Ca3CdZn2N2As2 (Pm)

Ca3CdZn2N2As2 was modelled from Ca2ZnNAs (P21/m) by replacing 25% of the Ca by Cd in an ordered pattern.

r2SCAN: meta-GGA DFT (VASP), gave the structure
HSE06: hybrid DFT (VASP), at the r2SCAN geometry
PBEsol: plane-wave DFT (VASP), relaxed for itself
PET-MAD-S 1.6: machine-learned potential, relaxed for itself

Computing times, on virtual CPUs of a shared Intel Xeon server
Method | k-points | One run
r2SCAN (VASP) | 6×9×5 | not given
r2SCAN (GPAW) | 6×9×5 | 15 min on 8 CPUs
PBEsol (VASP) | 6×9×5 | not given
HSE06 (VASP) | 3×5×3 | not given
PET-MAD-S 1.6 | n/a | under 1 s on 1 CPU
One run is the wall time to compute the 10-atom cell from scratch, at fixed geometry with those k-points, plus any analysis of its bands, orbitals and charges, which differs between methods.

Band gap (eV): r2SCAN gives 0.48, HSE06 gives 0.80, PBEsol gives 0.05
Formation energy (eV/atom): r2SCAN gives −0.784, PBEsol gives −0.671, PET-MAD-S 1.6 gives −0.798
Volume per atom (Å³): r2SCAN gives 18.86, PBEsol gives 18.13, PET-MAD-S 1.6 gives 18.67
Harmonic-mean electron mass (m_e): r2SCAN gives 0.117
Harmonic-mean hole mass (m_e): r2SCAN gives 0.15

In r2SCAN the gap is direct; the valence edge is mainly As p.

At 0 K, PET-MAD-S 1.6 finds almost no stiffness against one strain.

The crystal is monoclinic (Pm). Its primitive cell in extended XYZ format, in Å:
10
Lattice="6.6766 0 0.0516 0 3.8225 0 -2.337 0 7.373" pbc="T T T"
N 3.692 2.867 6.144
N 0.689 0.956 1.297
Cd 0.003 2.867 2.696
Ca 4.234 0.956 4.661
Ca -0.937 2.867 7.222
Ca 5.285 0.956 0.275
Zn 1.931 2.867 5.371
Zn 2.414 0.956 2.127
As 3.889 2.867 2.274
As 0.498 0.956 5.056

Zn has 2 As at 2.41 to 2.42 and 1 N at 1.91 to 1.92 Å.